Tetragonal ZrMoZn6 from first principles

ZrMoZn6 was built from ZrMoAl6 (P4/mmm) by replacing Al by Zn.

The geometry is from r2SCAN (our DFT code, 500 eV cutoff) under symmetry constraints. Values from the hybrid HSE06 (our DFT code), PBEsol (our DFT code) and the machine-learned potential MACE-MPA-0 follow a separate relaxation.

Computing times, on virtual CPUs of a shared Intel Xeon server
Method | k-points | One run
r2SCAN (our DFT code) | 9×9×4 | 93 s on 1 CPU
r2SCAN (GPAW) | 9×9×4 | not given
PBEsol (our DFT code) | 9×9×4 | 56 s on 1 CPU
r2SCAN+rVV10 (our DFT code) | 9×9×4 | 69 s on 1 CPU
HISS (our DFT code) | 7×7×3 | 3 min on 2 CPUs
HSE06 (our DFT code) | 7×7×3 | 2.6 min on 2 CPUs
MACE-MPA-0 | n/a | under 1 s on 1 CPU
PBEsol+DMFT (w2dynamics) | 10×10×4 | not given
One run is the wall time to compute the 8-atom cell from scratch, at fixed geometry with those k-points, plus any analysis of its bands, orbitals and charges, which differs between methods. DMFT's k-points and times are for primitive cells, which can have fewer atoms, and one run covers its bands and all the iterations of its loop.

A machine-learned potential finds that this structure, once disturbed, distorts and gains at least 27 meV per atom. HSE06 tends to make a metal's bands too wide and its moments too large, so a GGA is often nearer to measurement. The density of states is a broadened average over interpolated bands, and can be 20% or more from the value at the Fermi level itself.

The crystal is tetragonal, P4/mmm (No. 123), with a = 3.958 Å, c = 7.883 Å. Its sites are Zn 1b (0, 0, 1/2), 1c (1/2, 1/2, 0), 4i (0, 1/2, 0.264); Zr 1a (0, 0, 0); Mo 1d (1/2, 1/2, 1/2).

Property | Method and value
Formation energy (eV/atom) | r2SCAN gives 0.086, HSE06 gives 0.136, PBEsol gives 0.079, MACE-MPA-0 gives 0.037
Volume per atom (Å³) | r2SCAN gives 15.44, HSE06 gives 15.85, PBEsol gives 15.13, MACE-MPA-0 gives 15.90
Bulk modulus (GPa) | HSE06 gives 102, PBEsol gives 118, MACE-MPA-0 gives 105
Density of states at E_F (states/eV per atom) | r2SCAN gives 0.61, HSE06 gives 0.48, PBEsol gives 0.65
Shear modulus (GPa) | PBEsol gives 30, MACE-MPA-0 gives 32
Debye temperature from elasticity (K) | PBEsol gives 262, MACE-MPA-0 gives 276

It has no band gap in r2SCAN, and the states at the Fermi level are mainly Zr d and Mo d. It has none in HISS or HSE06 either. Dynamical mean-field theory (PBEsol+DMFT in w2dynamics; U = 3.2 eV and J = 0.53 eV on Mo d) describes the paramagnet at 600 K. Such results depend on U and J. The paramagnet is a Fermi liquid. It has a mass enhancement of 1.1 and no large unscreened d moment.

At 0 K, PBEsol finds it unstable, with imaginary vibration at the zone centre (down to 25i cm⁻¹). In r2SCAN it is unstable against its elements.